Relaxed structures: MnIn2SnO6

One point defect at a time was put into MnIn2SnO6: Mn vacancy; Mn interstitial; H interstitial. The perfect cell has 40 atoms. Its lattice was held, and the atoms relaxed.

MnIn2SnO6 (R3), spin-polarized, relaxed in PBEsol:
{"group": "R3", "cell": {"a": 5.439, "c": 14.401}, "sites": [["In", "3a", 0, 0, 0.2175], ["In", "3a", 0, 0, 0.7206], ["Mn", "3a", 0, 0, 0], ["O", "9b", 0.0089, 0.7114, 0.6077], ["O", "9b", 0.019, 0.3121, 0.1097], ["Sn", "3a", 0, 0, 0.5086]]}

A neutral Mn vacancy in MnIn2SnO6 (R3), 40-atom cell, spin-polarized, relaxed in PBEsol:
39
Lattice="-5.4392 -3.1404 4.8002 -5.4392 3.1404 -4.8002 0 -6.2807 -4.8002" pbc="T T T"
O -6.57 -1.471 -6.352
O -6.314 -4.96 -6.344
O -3.421 -2.988 -6.342
In -5.438 -3.14 -5.585
O -7.241 -6.525 -4.01
O -4.683 -4.549 -3.98
O -7.032 -3.09 -3.979
O -1.614 -3.005 -4.017
O -4.596 -1.786 -3.979
O -7.463 0.109 -4.011
O -1.982 -6.521 -3.885
O -10.093 -4.444 -3.886
O -4.237 1.543 -3.884
In -8.134 -4.739 -3.208
In -2.704 -4.679 -3.204
In -5.47 -0.006 -3.203
Sn -5.436 -3.141 -2.524
O -6.434 -8.032 -1.639
O -6.47 -4.683 -1.633
O -3.586 -3.268 -1.628
O -0.703 -1.561 -1.635
O -6.252 -1.476 -1.627
O -9.173 0.167 -1.637
O -3.448 -6.115 -1.481
O -9.002 -3.38 -1.478
O -3.853 0.066 -1.484
In -5.444 -6.406 -0.761
In -8.261 -1.502 -0.759
In -2.606 -1.516 -0.759
Mn -8.113 -4.686 -0.101
Mn -2.762 -4.687 -0.094
Mn -5.434 -0.051 -0.095
O -4.468 -4.848 0.859
O -7.402 -3.143 0.85
O -4.449 -1.447 0.855
In -5.438 -3.143 1.807
Sn -5.383 -6.302 2.283
Sn -8.202 -1.604 2.285
Sn -2.724 -1.516 2.283

A neutral Mn vacancy in MnIn2SnO6 (R3), 40-atom cell, spin-polarized, relaxed in r2SCAN:
39
Lattice="-5.4409 -3.1413 4.8206 -5.4409 3.1413 -4.8206 0 -6.2826 -4.8206" pbc="T T T"
O -6.323 -4.945 -6.365
O -6.524 -1.471 -6.431
O -3.419 -2.973 -6.348
In -5.449 -3.131 -5.594
O -1.638 -3.003 -4.058
O -7.292 -6.543 -4.006
O -4.673 -4.536 -3.991
O -7.023 -3.098 -3.983
O -4.616 -1.782 -3.988
O -7.438 0.151 -4.004
O -2.007 -6.509 -3.903
O -10.08 -4.429 -3.908
O -4.231 1.532 -3.887
In -8.133 -4.738 -3.225
In -2.703 -4.677 -3.191
In -5.465 -0.004 -3.191
Sn -5.432 -3.139 -2.537
O -6.439 -8.018 -1.676
O -6.454 -4.69 -1.667
O -9.157 0.151 -1.667
O -3.593 -3.261 -1.634
O -0.718 -1.578 -1.646
O -6.252 -1.489 -1.628
O -3.457 -6.146 -1.512
O -8.997 -3.382 -1.481
O -3.819 0.071 -1.521
In -5.439 -6.407 -0.76
In -8.267 -1.5 -0.751
In -2.601 -1.512 -0.751
Mn -8.111 -4.692 -0.125
Mn -2.768 -4.685 -0.068
Mn -5.428 -0.05 -0.079
O -7.41 -3.183 0.823
O -4.545 -4.867 0.889
O -4.442 -1.473 0.863
In -5.448 -3.153 1.83
Sn -5.378 -6.296 2.28
Sn -8.211 -1.587 2.3
Sn -2.722 -1.52 2.28

A neutral Mn interstitial in MnIn2SnO6 (R3), 40-atom cell, spin-polarized, relaxed in PBEsol:
{"group": "R3", "cell": {"a": 10.878, "c": 14.401}, "sites": [["In", "3a", 0, 0, 0.3189], ["In", "3a", 0, 0, 0.7665], ["In", "9b", 0.165, 0.8308, 0.6139], ["In", "9b", 0.1673, 0.335, 0.1123], ["Mn", "3a", 0, 0, 0.1502], ["Mn", "3a", 0, 0, 0.5216], ["Mn", "9b", 0.0024, 0.5009, 0.4981], ["O", "9b", 0.0052, 0.3515, 0.386], ["O", "9b", 0.0097, 0.6513, 0.8938], ["O", "9b", 0.0127, 0.8229, 0.7202], ["O", "9b", 0.0168, 0.1837, 0.2227], ["O", "9b", 0.0209, 0.853, 0.4034], ["O", "9b", 0.149, 0.0025, 0.882], ["O", "9b", 0.168, 0.4784, 0.2263], ["O", "9b", 0.1716, 0.1551, 0.0547], ["Sn", "3a", 0, 0, 0.9723], ["Sn", "9b", 0.0001, 0.4989, 0.9908]]}

A neutral Mn interstitial in MnIn2SnO6 (R3), 40-atom cell, spin-polarized, relaxed in r2SCAN:
{"group": "R3", "cell": {"a": 10.882, "c": 14.462}, "sites": [["In", "3a", 0, 0, 0.3266], ["In", "3a", 0, 0, 0.7682], ["In", "9b", 0.1651, 0.8308, 0.6143], ["In", "9b", 0.1665, 0.334, 0.112], ["Mn", "3a", 0, 0, 0.1606], ["Mn", "3a", 0, 0, 0.5251], ["Mn", "9b", 0.0043, 0.5008, 0.4975], ["O", "9b", 0.0055, 0.3499, 0.3839], ["O", "9b", 0.0095, 0.6515, 0.8945], ["O", "9b", 0.0116, 0.8239, 0.7182], ["O", "9b", 0.0199, 0.1918, 0.2196], ["O", "9b", 0.0227, 0.849, 0.4046], ["O", "9b", 0.1486, 0.0054, 0.8826], ["O", "9b", 0.1661, 0.1511, 0.0537], ["O", "9b", 0.1673, 0.4782, 0.2266], ["Sn", "3a", 0, 0, 0.9733], ["Sn", "9b", 0.0003, 0.499, 0.9888]]}

A neutral H interstitial in MnIn2SnO6 (R3), 40-atom cell, spin-polarized, relaxed in PBEsol:
41
Lattice="-5.4392 -3.1404 4.8002 -5.4392 3.1404 -4.8002 0 -6.2807 -4.8002" pbc="T T T"
O -3.498 -3.051 -6.462
O -6.358 -4.948 -6.439
O -6.55 -1.488 -6.413
In -5.47 -3.161 -5.662
H -3.821 -5.539 -5.49
Mn -2.752 -1.591 -4.852
O -7.487 -6.434 -4.1
O -4.643 -4.624 -4.117
O -1.917 -6.531 -3.989
O -10.182 -4.552 -4.015
O -7.03 -3.128 -4.021
O -1.643 -3.12 -4.012
O -4.623 -1.789 -3.977
O -7.481 0.115 -3.973
O -4.36 1.545 -4.003
In -8.232 -4.666 -3.184
In -2.729 -4.74 -3.153
In -5.527 -0.021 -3.207
Sn -5.459 -3.164 -2.594
O -6.373 -8.014 -1.709
O -6.544 -4.645 -1.681
O -3.499 -6.196 -1.614
O -9.123 -3.359 -1.642
O -3.655 -3.364 -1.648
O -6.194 -1.477 -1.635
O -0.797 -1.479 -1.635
O -9.305 0.07 -1.639
O -3.69 0.179 -1.518
In -8.219 -1.604 -0.919
In -5.487 -6.295 -0.833
In -2.721 -1.672 -0.778
Mn -2.77 -4.769 -0.041
Mn -0.032 -0.023 -0.046
Mn -5.629 -0.099 0.058
O -4.657 -4.942 0.795
O -7.431 -2.955 0.759
O -4.347 -1.54 0.778
In -5.477 -3.161 1.603
Sn -8.15 -1.504 2.113
Sn -5.503 -6.291 2.216
Sn -2.766 -1.587 2.257

A neutral H interstitial in MnIn2SnO6 (R3), 40-atom cell, spin-polarized, relaxed in r2SCAN:
41
Lattice="-5.4409 -3.1413 4.8206 -5.4409 3.1413 -4.8206 0 -6.2826 -4.8206" pbc="T T T"
O -6.368 -4.932 -6.484
O -3.511 -3.069 -6.502
O -6.538 -1.49 -6.453
In -5.474 -3.161 -5.672
H -3.747 -5.563 -5.53
Mn -2.753 -1.59 -4.871
O -7.498 -6.436 -4.111
O -4.652 -4.594 -4.1
O -1.945 -6.529 -4.006
O -10.174 -4.537 -4.025
O -7.029 -3.145 -4.029
O -1.638 -3.14 -4.02
O -4.644 -1.788 -3.986
O -7.476 0.132 -3.986
O -4.353 1.529 -4.012
In -8.233 -4.672 -3.184
In -5.533 -0.023 -3.215
In -2.736 -4.739 -3.149
Sn -5.464 -3.167 -2.61
O -6.384 -8.001 -1.726
O -6.535 -4.648 -1.695
O -3.669 -3.354 -1.662
O -9.131 -3.343 -1.664
O -6.205 -1.488 -1.658
O -0.806 -1.495 -1.654
O -9.291 0.07 -1.661
O -3.513 -6.213 -1.635
O -3.676 0.175 -1.529
In -8.221 -1.602 -0.911
In -5.492 -6.296 -0.825
In -2.72 -1.684 -0.775
Mn -2.776 -4.775 -0.039
Mn -5.619 -0.083 0.045
Mn -0.035 -0.022 -0.045
O -4.683 -4.942 0.805
O -7.423 -2.939 0.771
O -4.343 -1.555 0.786
In -5.479 -3.161 1.625
Sn -8.152 -1.501 2.112
Sn -5.504 -6.295 2.217
Sn -2.77 -1.585 2.255
